Crystal record: Sc3Ag3VS8 (R-3m)

Sc3Ag3VS8 was modelled from Sc3Ag3MnSe8 (R-3m) by replacing Mn by V, then replacing Se by S.

Our DFT code relaxed the cell in PBEsol, with our DFT code's soft PAW datasets, plane waves to 420 eV, Gaussian smearing of 0.1 eV. A copy was also relaxed with the hybrid HSE06 (our DFT code), the machine-learned potential PET-OMat-S and r2SCAN (GPAW).

Computing times, on virtual CPUs of a shared AMD EPYC server
Method | k-points | One run
PBEsol (our DFT code) | 5×5×5 | 79 s on 1 CPU
r2SCAN-L (VASP) | 5×5×5 | not given
r2SCAN (GPAW) | 5×5×5 | not given
HSE06 (our DFT code) | 5×5×5 | 72 s on 12 CPUs
HISS (our DFT code) | 5×5×5 | 1.8 min on 12 CPUs
PET-OMat-S | n/a | 2.1 s on 1 CPU
PBEsol+DMFT (w2dynamics) | 6×6×6 | not given
One run is the wall time to compute the 15-atom cell from scratch, at fixed geometry with those k-points, plus any analysis of its bands, orbitals and charges, which differs between methods. DMFT's k-points and times are for primitive cells, which can have fewer atoms, and one run covers its bands and all the iterations of its loop.

A machine-learned potential finds that this structure, once disturbed, distorts and gains at least 41 meV per atom. The formation energy's elemental references include the S8 molecule. HSE06 tends to make a metal's bands too wide and its moments too large, so a GGA is often nearer to measurement. The density of states is a broadened average over interpolated bands, and can be 20% or more from the value at the Fermi level itself. The spins were started parallel, and another order may lie lower.

Property | PBEsol | HSE06 | PET-OMat-S | r2SCAN
Formation energy (eV/atom) | −1.110 | n/a | −1.069 | −1.313
Spin moment per atom (μB) | 0.07 | 0.11 | n/a | 0.07
Volume per atom (Å³) | 19.15 | n/a | 20.29 | 20.05
Density of states within 0.4 eV of E_F (states/eV per atom) | 0.34 | 0.39 | n/a | 0.37
Highest phonon at Γ (cm⁻¹) | 323 | n/a | 309 | n/a

It has no band gap in PBEsol. It has none in HSE06 or HISS either. Dynamical mean-field theory (PBEsol+DMFT in w2dynamics; U = 4.9 eV and J = 0.64 eV on V d; a static U of 3 eV on S p) describes the paramagnet at 600 K. Such results depend on U and J, and some true Mott insulators stay metals. The paramagnet is a metal whose quasiparticles are damped, so its mass enhancement is rough. It has a mass enhancement of 2.1 and unscreened d moments of up to 1.3 μB.

At 0 K, PBEsol finds it unstable, with imaginary vibration at the zone centre (down to 32i cm⁻¹).

The crystal is trigonal, R-3m (No. 166, hexagonal axes), with a = 7.240 Å, c = 18.982 Å. Its sites are Sc 9e (0, 1/2, 0); V 3a (0, 0, 0); S 6c (0, 0, 0.2557), 18h (0.1570, 0.3141, 0.0730); Ag 9d (0, 1/2, 1/2).